Computed properties of Mn4Fe8Co3Ni (I4mm)

Mn4Fe8Co3Ni was derived from MnFe2Co (P4mm; itself made from MnFe3 by substitution) by replacing 25% of the Co by Ni in an ordered pattern.

Method
r2SCAN: meta-GGA DFT (VASP), gave the structure
PBEsol: plane-wave DFT (VASP), relaxed for itself

Computing times, on virtual CPUs of a shared Intel Xeon server
Method | k-points | One run
r2SCAN (VASP) | 6×6×6 | 7.3 min on 16 CPUs
PBEsol (VASP) | 6×6×6 | 3.6 min on 12 CPUs
One run is the wall time to compute the 16-atom cell from scratch, at fixed geometry with those k-points, plus any analysis of its bands, orbitals and charges, which differs between methods.

r2SCAN tends to overstate a metal's moments. The formation energy's elemental references include antiferromagnetic fcc Mn. The density of states is a broadened average over interpolated bands, and can be 20% or more from the value at the Fermi level itself. The spins were started parallel, and another order may lie lower.

Properties
Formation energy (eV/atom): r2SCAN gives −0.058, PBEsol gives 0.047
Spin moment per atom (μB): r2SCAN gives 2.60, PBEsol gives 1.95
Volume per atom (Å³): r2SCAN gives 12.07, PBEsol gives 10.92
Density of states within 0.4 eV of E_F (states/eV per atom): r2SCAN gives 0.63, PBEsol gives 1.04

It has no band gap in r2SCAN.

Stability
At 0 K, the machine-learned potential SevenNet-l3i5 finds it unstable, with imaginary vibration at the zone centre (down to 82i cm⁻¹). Its r2SCAN energy of mixing from MnFe2Co and MnFe2Ni in the P4mm structure is −5 meV/atom.

Structure
The crystal is tetragonal (I4mm). Its primitive cell in POSCAR format:
Mn4Fe8Co3Ni
1.0
0 5.6639 0
-5.6639 0 0
2.8319 2.8319 6.0195
Mn Fe Ni Co
4 8 1 3
Direct
0.9969 0.0031 0.5093
0.9969 0.5063 0.5093
0.4937 0.0031 0.5093
0.4937 0.5063 0.5093
0.8792 0.1208 0.2416
0.8793 0.6207 0.2413
0.3793 0.1207 0.2413
0.3811 0.6189 0.2378
0.2539 0.7461 0.9883
0.2539 0.2423 0.9883
0.7577 0.7461 0.9883
0.7577 0.2423 0.9883
0.6209 0.3791 0.7582
0.6185 0.8815 0.763
0.1185 0.3815 0.763
0.1185 0.8815 0.763